Relaxed structures: AuSbAsBr

In AuSbAsBr at 2 GPa, every As atom was replaced by P or Bi. Each began in the structure of AuSbAsBr, and the atoms and the lattice relaxed at 2 GPa within its symmetry.

AuSbAsBr (P3m1), at 2 GPa, relaxed in PBE (GPAW):
{"group": "P3m1", "cell": {"a": 3.847, "c": 22.531}, "sites": [["As", "1b", "1/3", "2/3", 0.2463], ["As", "1b", "1/3", "2/3", 0.7588], ["As", "1c", "2/3", "1/3", 0.9163], ["Au", "1a", 0, 0, 0.3182], ["Au", "1b", "1/3", "2/3", 0.9801], ["Au", "1c", "2/3", "1/3", 0.6943], ["Br", "1a", 0, 0, 0.0613], ["Br", "1a", 0, 0, 0.6086], ["Br", "1c", "2/3", "1/3", 0.4003], ["Sb", "1a", 0, 0, 0.8365], ["Sb", "1b", "1/3", "2/3", 0.5046], ["Sb", "1c", "2/3", "1/3", 0.1747]]}

AuSbPBr (P3m1), at 2 GPa, relaxed in PBE (GPAW):
{"group": "P3m1", "cell": {"a": 3.753, "c": 22.263}, "sites": [["Au", "1a", 0, 0, 0.3105], ["Au", "1b", "1/3", "2/3", 0.9731], ["Au", "1c", "2/3", "1/3", 0.7046], ["Br", "1a", 0, 0, 0.0607], ["Br", "1a", 0, 0, 0.6123], ["Br", "1c", "2/3", "1/3", 0.3982], ["P", "1b", "1/3", "2/3", 0.2436], ["P", "1b", "1/3", "2/3", 0.7642], ["P", "1c", "2/3", "1/3", 0.914], ["Sb", "1a", 0, 0, 0.8383], ["Sb", "1b", "1/3", "2/3", 0.5059], ["Sb", "1c", "2/3", "1/3", 0.1745]]}

AuSbBiBr (P3m1), at 2 GPa, relaxed in PBE (GPAW):
{"group": "P3m1", "cell": {"a": 3.978, "c": 24.127}, "sites": [["Au", "1a", 0, 0, 0.3333], ["Au", "1b", "1/3", "2/3", 0.9943], ["Au", "1c", "2/3", "1/3", 0.6722], ["Bi", "1b", "1/3", "2/3", 0.2572], ["Bi", "1b", "1/3", "2/3", 0.7444], ["Bi", "1c", "2/3", "1/3", 0.9226], ["Br", "1a", 0, 0, 0.0629], ["Br", "1a", 0, 0, 0.5966], ["Br", "1c", "2/3", "1/3", 0.4075], ["Sb", "1a", 0, 0, 0.8334], ["Sb", "1b", "1/3", "2/3", 0.5013], ["Sb", "1c", "2/3", "1/3", 0.1744]]}
